Relaxed structures: TaMo3Se7Te

In TaMo3Se7Te, one Te atom in 4 was replaced by P or Br. All runs used one cell of 48 atoms, in which the atoms and the lattice relaxed.

TaMo3Se7Te (P3m1), relaxed in rVV10:
{"group": "P3m1", "cell": {"a": 3.424, "c": 26.373}, "sites": [["Mo", "1a", 0, 0, 0.1268], ["Mo", "1c", "2/3", "1/3", 0.3728], ["Mo", "1c", "2/3", "1/3", 0.8832], ["Se", "1a", 0, 0, 0.3097], ["Se", "1a", 0, 0, 0.4359], ["Se", "1a", 0, 0, 0.9454], ["Se", "1c", "2/3", "1/3", 0.0638], ["Se", "1c", "2/3", "1/3", 0.1899], ["Se", "1c", "2/3", "1/3", 0.5555], ["Se", "1c", "2/3", "1/3", 0.6857], ["Ta", "1a", 0, 0, 0.6205], ["Te", "1a", 0, 0, 0.8108]]}

TaMo3Se7Te (P3m1), relaxed in HSE06+D3(BJ):
{"group": "P3m1", "cell": {"a": 3.298, "c": 25.073}, "sites": [["Mo", "1a", 0, 0, 0.1261], ["Mo", "1c", "2/3", "1/3", 0.3731], ["Mo", "1c", "2/3", "1/3", 0.8827], ["Se", "1a", 0, 0, 0.308], ["Se", "1a", 0, 0, 0.4382], ["Se", "1a", 0, 0, 0.9468], ["Se", "1c", "2/3", "1/3", 0.0611], ["Se", "1c", "2/3", "1/3", 0.1912], ["Se", "1c", "2/3", "1/3", 0.5541], ["Se", "1c", "2/3", "1/3", 0.6892], ["Ta", "1a", 0, 0, 0.6216], ["Te", "1a", 0, 0, 0.808]]}

P substituting for Te in TaMo3Se7Te (P3m1), 1 in 4, relaxed in r2SCAN+D3(BJ):
{"group": "P3m1", "cell": {"a": 6.723, "c": 26.041}, "sites": [["Mo", "1a", 0, 0, 0.8743], ["Mo", "1b", "1/3", "2/3", 0.1188], ["Mo", "1b", "1/3", "2/3", 0.6268], ["Mo", "3d", 0.0001, 0.5, 0.8742], ["Mo", "3d", 0.3201, 0.16, 0.1189], ["Mo", "3d", 0.3334, 0.1667, 0.6268], ["P", "1a", 0, 0, 0.1771], ["Se", "1a", 0, 0, 0.0535], ["Se", "1a", 0, 0, 0.564], ["Se", "1a", 0, 0, 0.6895], ["Se", "1b", "1/3", "2/3", 0.3154], ["Se", "1b", "1/3", "2/3", 0.4408], ["Se", "1b", "1/3", "2/3", 0.8114], ["Se", "1b", "1/3", "2/3", 0.937], ["Se", "3d", 0.0001, 0.5001, 0.564], ["Se", "3d", 0.0005, 0.5002, 0.0576], ["Se", "3d", 0.33, 0.165, 0.3127], ["Se", "3d", 0.3318, 0.1659, 0.4436], ["Se", "3d", 0.3333, 0.1666, 0.8114], ["Se", "3d", 0.3336, 0.1668, 0.9369], ["Se", "3d", 0.5, 0, 0.6896], ["Ta", "1a", 0, 0, 0.3785], ["Ta", "3d", 0.5057, 0.0114, 0.378], ["Te", "3d", 0.5006, 0.0012, 0.1906]]}

P substituting for Te in TaMo3Se7Te (P3m1), 1 in 4, relaxed in rVV10:
{"group": "P3m1", "cell": {"a": 6.829, "c": 26.297}, "sites": [["Mo", "1a", 0, 0, 0.874], ["Mo", "1b", "1/3", "2/3", 0.1186], ["Mo", "1b", "1/3", "2/3", 0.627], ["Mo", "3d", 0.0001, 0.5001, 0.8739], ["Mo", "3d", 0.3201, 0.16, 0.1187], ["Mo", "3d", 0.3334, 0.1667, 0.627], ["P", "1a", 0, 0, 0.1769], ["Se", "1a", 0, 0, 0.0526], ["Se", "1a", 0, 0, 0.5636], ["Se", "1a", 0, 0, 0.6903], ["Se", "1b", "1/3", "2/3", 0.3139], ["Se", "1b", "1/3", "2/3", 0.4431], ["Se", "1b", "1/3", "2/3", 0.8105], ["Se", "1b", "1/3", "2/3", 0.9373], ["Se", "3d", 0.0001, 0.5, 0.5636], ["Se", "3d", 0.0005, 0.5002, 0.0568], ["Se", "3d", 0.3314, 0.1657, 0.3128], ["Se", "3d", 0.3332, 0.1666, 0.4442], ["Se", "3d", 0.3333, 0.1666, 0.8105], ["Se", "3d", 0.3337, 0.1668, 0.9372], ["Se", "3d", 0.5, 0, 0.6903], ["Ta", "1a", 0, 0, 0.3789], ["Ta", "3d", 0.502, 0.004, 0.3783], ["Te", "3d", 0.5006, 0.0011, 0.191]]}

P substituting for Te in TaMo3Se7Te (P3m1), 1 in 4, relaxed in HSE06+D3(BJ):
{"group": "P3m1", "cell": {"a": 6.582, "c": 24.948}, "sites": [["Mo", "1a", 0, 0, 0.875], ["Mo", "1b", "1/3", "2/3", 0.1191], ["Mo", "1b", "1/3", "2/3", 0.6264], ["Mo", "3d", 0.0001, 0.5001, 0.8749], ["Mo", "3d", 0.3213, 0.1606, 0.1195], ["Mo", "3d", 0.3334, 0.1667, 0.6263], ["P", "1a", 0, 0, 0.1811], ["Se", "1a", 0, 0, 0.0519], ["Se", "1a", 0, 0, 0.5609], ["Se", "1a", 0, 0, 0.6918], ["Se", "1b", "1/3", "2/3", 0.312], ["Se", "1b", "1/3", "2/3", 0.4422], ["Se", "1b", "1/3", "2/3", 0.8094], ["Se", "1b", "1/3", "2/3", 0.9404], ["Se", "3d", 0.0002, 0.5001, 0.0554], ["Se", "3d", 0.0003, 0.5002, 0.5609], ["Se", "3d", 0.3278, 0.1639, 0.3084], ["Se", "3d", 0.3315, 0.1658, 0.4461], ["Se", "3d", 0.3332, 0.1666, 0.8094], ["Se", "3d", 0.3337, 0.1669, 0.9403], ["Se", "3d", 0.5, 0.0001, 0.6919], ["Ta", "1a", 0, 0, 0.378], ["Ta", "3d", 0.507, 0.0139, 0.3769], ["Te", "3d", 0.5004, 0.0008, 0.1939]]}

Br substituting for Te in TaMo3Se7Te (P3m1), 1 in 4, relaxed in r2SCAN+D3(BJ):
{"group": "P3m1", "cell": {"a": 6.722, "c": 25.982}, "sites": [["Br", "1a", 0, 0, 0.1881], ["Mo", "1a", 0, 0, 0.8736], ["Mo", "1b", "1/3", "2/3", 0.1206], ["Mo", "1b", "1/3", "2/3", 0.6255], ["Mo", "3d", 0, 0.5, 0.8737], ["Mo", "3d", 0.3306, 0.1653, 0.1213], ["Mo", "3d", 0.3334, 0.1667, 0.6255], ["Se", "1a", 0, 0, 0.0581], ["Se", "1a", 0, 0, 0.5625], ["Se", "1a", 0, 0, 0.6884], ["Se", "1b", "1/3", "2/3", 0.3139], ["Se", "1b", "1/3", "2/3", 0.4394], ["Se", "1b", "1/3", "2/3", 0.8106], ["Se", "1b", "1/3", "2/3", 0.9366], ["Se", "3d", 0.0001, 0.5001, 0.5625], ["Se", "3d", 0.3307, 0.1654, 0.3113], ["Se", "3d", 0.3316, 0.1658, 0.4422], ["Se", "3d", 0.3333, 0.1666, 0.9366], ["Se", "3d", 0.3334, 0.1667, 0.8106], ["Se", "3d", 0.5, 0, 0.6884], ["Se", "3d", 0.5021, 0.0041, 0.0589], ["Ta", "1a", 0, 0, 0.3771], ["Ta", "3d", 0.5059, 0.0117, 0.3768], ["Te", "3d", 0.0013, 0.5006, 0.1939]]}

Br substituting for Te in TaMo3Se7Te (P3m1), 1 in 4, relaxed in rVV10:
{"group": "P3m1", "cell": {"a": 6.831, "c": 26.248}, "sites": [["Br", "1a", 0, 0, 0.1881], ["Mo", "1a", 0, 0, 0.8734], ["Mo", "1b", "1/3", "2/3", 0.1198], ["Mo", "1b", "1/3", "2/3", 0.6259], ["Mo", "3d", 0, 0.5, 0.8734], ["Mo", "3d", 0.3304, 0.1652, 0.1205], ["Mo", "3d", 0.3334, 0.1667, 0.6259], ["Se", "1a", 0, 0, 0.0567], ["Se", "1a", 0, 0, 0.5624], ["Se", "1a", 0, 0, 0.6893], ["Se", "1b", "1/3", "2/3", 0.3137], ["Se", "1b", "1/3", "2/3", 0.441], ["Se", "1b", "1/3", "2/3", 0.8098], ["Se", "1b", "1/3", "2/3", 0.9369], ["Se", "3d", 0.0001, 0.5001, 0.5623], ["Se", "3d", 0.331, 0.1655, 0.3114], ["Se", "3d", 0.332, 0.166, 0.4434], ["Se", "3d", 0.3333, 0.1666, 0.9368], ["Se", "3d", 0.3334, 0.1667, 0.8098], ["Se", "3d", 0.5, 0, 0.6894], ["Se", "3d", 0.502, 0.0041, 0.0576], ["Ta", "1a", 0, 0, 0.3777], ["Ta", "3d", 0.5048, 0.0097, 0.3775], ["Te", "3d", 0.0012, 0.5006, 0.1937]]}

Br substituting for Te in TaMo3Se7Te (P3m1), 1 in 4, relaxed in HSE06+D3(BJ):
{"group": "P3m1", "cell": {"a": 6.581, "c": 24.987}, "sites": [["Br", "1a", 0, 0, 0.1895], ["Mo", "1a", 0, 0, 0.8736], ["Mo", "1b", "1/3", "2/3", 0.1206], ["Mo", "1b", "1/3", "2/3", 0.6255], ["Mo", "3d", 0, 0.5, 0.8736], ["Mo", "3d", 0.331, 0.1655, 0.1213], ["Mo", "3d", 0.3334, 0.1667, 0.6255], ["Se", "1a", 0, 0, 0.0556], ["Se", "1a", 0, 0, 0.5601], ["Se", "1a", 0, 0, 0.6909], ["Se", "1b", "1/3", "2/3", 0.3112], ["Se", "1b", "1/3", "2/3", 0.4423], ["Se", "1b", "1/3", "2/3", 0.8081], ["Se", "1b", "1/3", "2/3", 0.9391], ["Se", "3d", 0.0003, 0.5001, 0.56], ["Se", "3d", 0.3304, 0.1652, 0.3084], ["Se", "3d", 0.3319, 0.1659, 0.4454], ["Se", "3d", 0.3333, 0.1666, 0.9389], ["Se", "3d", 0.3334, 0.1667, 0.8081], ["Se", "3d", 0.5, 0, 0.6909], ["Se", "3d", 0.5018, 0.0037, 0.0564], ["Ta", "1a", 0, 0, 0.3774], ["Ta", "3d", 0.5059, 0.0119, 0.3769], ["Te", "3d", 0.0014, 0.5007, 0.1967]]}
